HfZrZnCuSn4 (Pmm2)

HfZrZnCuSn4 was modelled from HfZrCu2Sn4 (P4mm) by making a 1 + 1 superlattice of Cu and Ag (100) planes, then replacing Ag by Zn.

Method
The geometry is from r2SCAN (VASP, 520 eV cutoff) under symmetry constraints. Values from PBEsol (VASP) and the machine-learned potential MACE-MPA-0 follow a separate relaxation.

Computing times, on virtual CPUs of a shared Intel Xeon server
Method | k-points | One run
r2SCAN (VASP) | 10×10×4 | not given
r2SCAN (GPAW) | 10×10×4 | 5.6 min on 8 CPUs
PBEsol (VASP) | 10×10×4 | not given
MACE-MPA-0 | n/a | under 1 s on 1 CPU
One run is the wall time to compute the 8-atom cell from scratch, at fixed geometry with those k-points, plus any analysis of its bands, orbitals and charges, which differs between methods.

The density of states is a broadened average over interpolated bands, and can be 20% or more from the value at the Fermi level itself.

Properties
Property | Method and value
Formation energy (eV/atom) | r2SCAN gives −0.257, PBEsol gives −0.329, MACE-MPA-0 gives −0.243
Volume per atom (Å³) | r2SCAN gives 20.23, PBEsol gives 19.72, MACE-MPA-0 gives 20.56
Density of states at E_F (states/eV per atom) | r2SCAN gives 0.20, PBEsol gives 0.22

It has no band gap in r2SCAN, and the states at the Fermi level are mainly Sn p, Zr d and Hf d.

Stability
At 0 K, MACE-MPA-0 finds almost no stiffness against one strain.

Structure
The crystal is orthorhombic (Pmm2). Its primitive cell in JSON:
{"lattice_angstrom": [[-4.1295, 0.0, 0.0], [0.0, 0.0, -4.136], [0.0, -9.4741, 0.0]], "species": ["Zn", "Cu", "Zr", "Sn", "Sn", "Sn", "Sn", "Hf"], "fractional": [[0.0, 0.5, 0.2455], [0.5, 0.0, 0.244], [0.5, 0.5, 0.505], [0.0, 0.0, 0.4286], [0.5, 0.5, 0.0617], [0.0, 0.5, 0.7492], [0.5, 0.0, 0.7492], [0.0, 0.0, 0.9915]]}